Relaxed structures: Mg2CdCaS4

In Mg2CdCaS4, every S atom was replaced by O, Se or Te. Each began in the structure of Mg2CdCaS4, and the atoms and the lattice relaxed within its symmetry.

Mg2CdCaS4 (Cm), relaxed in r2SCAN (VASP):
{"group": "Cm", "cell": {"a": 15.285, "b": 4.168, "c": 7.18, "beta": 117.65}, "sites": [["Ca", "2a", 0.2505, 0.5, 0.0771], ["Cd", "2a", 0.2509, 0, 0.5877], ["Mg", "2a", 0.0041, 0.5, 0.1736], ["Mg", "2a", 0.4939, 0.5, 0.6593], ["S", "2a", 0.1731, 0, 0.8298], ["S", "2a", 0.1851, 0.5, 0.3625], ["S", "2a", 0.4422, 0, 0.7797], ["S", "2a", 0.4502, 0.5, 0.2802]]}

Mg2CdCaO4 (Cm), relaxed in PBEsol (VASP):
{"group": "Cm", "cell": {"a": 12.674, "b": 3.45, "c": 5.904, "beta": 117.73}, "sites": [["Ca", "2a", 0.2527, 0, 0.5815], ["Cd", "2a", 0.246, 0.5, 0.0823], ["Mg", "2a", 0.0021, 0, 0.6647], ["Mg", "2a", 0.4983, 0, 0.1705], ["O", "2a", 0.0476, 0.5, 0.8814], ["O", "2a", 0.0512, 0, 0.3821], ["O", "2a", 0.3236, 0, 0.9936], ["O", "2a", 0.3285, 0.5, 0.4938]]}

Mg2CdCaSe4 (Cm), relaxed in PBEsol (VASP):
{"group": "Cm", "cell": {"a": 15.912, "b": 4.34, "c": 7.483, "beta": 117.52}, "sites": [["Ca", "2a", 0.2486, 0, 0.924], ["Cd", "2a", 0.2494, 0.5, 0.4111], ["Mg", "2a", 0.0082, 0, 0.3425], ["Mg", "2a", 0.4947, 0, 0.8258], ["Se", "2a", 0.0502, 0, 0.7211], ["Se", "2a", 0.06, 0.5, 0.221], ["Se", "2a", 0.312, 0, 0.6349], ["Se", "2a", 0.3271, 0.5, 0.1697]]}

Mg2CdCaTe4 (Cm), relaxed in PBEsol (VASP):
{"group": "Cm", "cell": {"a": 17.207, "b": 4.653, "c": 8.079, "beta": 117.37}, "sites": [["Ca", "2a", 0.2471, 0, 0.9221], ["Cd", "2a", 0.2499, 0.5, 0.4107], ["Mg", "2a", 0.009, 0, 0.3424], ["Mg", "2a", 0.4934, 0, 0.827], ["Te", "2a", 0.0498, 0, 0.7208], ["Te", "2a", 0.0633, 0.5, 0.2232], ["Te", "2a", 0.3103, 0, 0.6319], ["Te", "2a", 0.3272, 0.5, 0.1719]]}

Mg2CdCaSe4 (Cm), held on the lattice of Mg2CdCaS4, relaxed in r2SCAN (VASP):
{"group": "Cm", "cell": {"a": 15.286, "b": 4.168, "c": 7.18, "beta": 117.64}, "sites": [["Ca", "2a", 0.3009, 0.5, 0.8855], ["Cd", "2a", 0.1598, 0, 0.5272], ["Mg", "2a", 0.0226, 0.5, 0.2052], ["Mg", "2a", 0.4945, 0.5, 0.7072], ["Se", "2a", 0.181, 0, 0.9105], ["Se", "2a", 0.2111, 0.5, 0.3886], ["Se", "2a", 0.4259, 0, 0.8098], ["Se", "2a", 0.4541, 0.5, 0.3161]]}

Mg2CdCaSe4 (Cm), held on the lattice of Mg2CdCaS4, relaxed in PBEsol (VASP):
{"group": "Cm", "cell": {"a": 15.168, "b": 4.153, "c": 7.152, "beta": 117.74}, "sites": [["Ca", "2a", 0.1997, 0, 0.1168], ["Cd", "2a", 0.3411, 0.5, 0.4719], ["Mg", "2a", 0.0063, 0, 0.2938], ["Mg", "2a", 0.476, 0, 0.7963], ["Se", "2a", 0.0469, 0, 0.6861], ["Se", "2a", 0.0767, 0.5, 0.1935], ["Se", "2a", 0.2854, 0, 0.6062], ["Se", "2a", 0.318, 0.5, 0.0855]]}
